HfCoPdIn (P-43m)

This crystal was modelled from HfCoPdIn (F-43m) by rearranging the Co and Pd atoms into a pattern of space group P-43m.

VASP relaxed the cell in PBEsol, with PBE PAW potentials (Co, Pd, In_d, Hf_pv), a 450 eV cutoff, Gaussian smearing of 0.1 eV. A copy was also relaxed with the machine-learned potential MACE-MPA-0.

Computing times, on virtual CPUs of a shared Intel Xeon server
Method | k-points | One run
PBEsol (VASP) | 5×5×5 | not given
r2SCAN (VASP) | 5×5×5 | not given
MACE-MPA-0 | n/a | under 1 s on 1 CPU
PBEsol+DMFT (w2dynamics) | 6×6×6 | 11 min on 16 CPUs
One run is the wall time to compute the 16-atom cell from scratch, at fixed geometry with those k-points, plus any analysis of its bands, orbitals and charges, which differs between methods. DMFT's k-points and times are for primitive cells, which can have fewer atoms, and one run covers its bands and all the iterations of its loop.

The orbital moments come from the runs for the magnetic anisotropy, which add spin-orbit coupling to each method's collinear density on a finer k-mesh than the one listed (in the first method, 7×7×7), with the spins along a cube axis. The element is Co. Such a moment is a mean over its atoms, is positive along an atom's spin, and counts only what lies near the atom, in a way that differs between programs. In tests, PBEsol's were about right for Ni, but 25 to 40% below the measured ones for Fe and Co. The spins were started parallel, and another order may lie lower.

data_HfCoPdIn
_symmetry_space_group_name_H-M 'P-43m'
_symmetry_Int_Tables_number 215
_cell_length_a 6.337
_cell_length_b 6.337
_cell_length_c 6.337
_cell_angle_alpha 90
_cell_angle_beta 90
_cell_angle_gamma 90
loop_
_atom_site_label
_atom_site_fract_x
_atom_site_fract_y
_atom_site_fract_z
Co1 0 0 0.5
Pd1 0.5 0.5 0.5
Pd2 0 0.5 0.5
Co2 0 0 0
In1 0.245 0.245 0.755
Hf1 0.2414 0.2414 0.2414

Method | Formation energy (eV/atom) | Spin moment per atom (μB) | Volume per atom (Å³) | Orbital moment of the most magnetic element (μB)
PBEsol | −0.503 | 0.19 | 15.91 | 0.057
MACE-MPA-0 | −0.473 | n/a | 16.51 | n/a

It has no band gap in PBEsol. r2SCAN in the program VASP disagrees on the spin moment per atom, giving 0.38 μB. Dynamical mean-field theory (PBEsol+DMFT in w2dynamics; U = 7.3 eV and J = 0.88 eV on Co d; U = 5.1 eV and J = 0.7 eV on Pd d) describes the paramagnet at 600 K. Such results depend on U and J. The paramagnet is a metal whose quasiparticles are damped, so its mass enhancement is rough. It has a mass enhancement of 1.9 and no large unscreened d moment.

At 0 K, MACE-MPA-0 finds no imaginary vibration at the zone centre. In PBEsol another ordering, of space group P4/nmm, lies 20 meV/atom lower.